Monoclinic Co5PdNi from first principles

The starting structure is that of Co (Fm-3m), with 1/7 of the Co replaced by Pd and 1/7 of the Co replaced by Ni in one ordered arrangement.

How was it computed?
Structure relaxed by PBE in the program VASP. Relaxed separately: the machine-learned potential MACE-MPA-0.

Computing times, on virtual CPUs of a shared server
Method | k-points | One run
PBE (VASP) | 16×16×5 | 4.8 min on 16 CPUs
MACE-MPA-0 | n/a | under 1 s on 1 CPU
One run is the wall time to compute the 7-atom cell from scratch, at fixed geometry with those k-points, plus any analysis of its bands, orbitals and charges, which differs between methods.

The density of states is a broadened average over interpolated bands, and can be 20% or more from the value at the Fermi level itself. The spins were started parallel, and another order may lie lower.

Where are the atoms?
The crystal is monoclinic (Cm). Its primitive cell in POSCAR format:
Co5PdNi
1.0
-3.6613 -2.4457 0.0021
-4.4031 -0.0018 0.0021
0.6599 0.2003 -7.5397
Co Ni Pd
5 1 1
Direct
0.2823 0.2823 0.1569
0.5714 0.5714 0.2981
0.8558 0.8558 0.4284
0.1453 0.1453 0.5693
0.7168 0.7168 0.8456
0.4288 0.4288 0.7017
0.9996 0.9996 0

What does the calculation predict?
Formation energy (eV/atom): PBE gives 0.050, MACE-MPA-0 gives 0.053
Spin moment per atom (μB): PBE gives 1.35
Volume per atom (Å³): PBE gives 11.59, MACE-MPA-0 gives 11.69
Bulk modulus (GPa): MACE-MPA-0 gives 193
Density of states at E_F (states/eV per atom): PBE gives 1.13

It has no band gap in PBE, and the states at the Fermi level are mainly Co d.

What is known of its stability?
At 0 K, MACE-MPA-0 finds no imaginary vibration in a supercell of 28 atoms. In PBE it is unstable against its elements.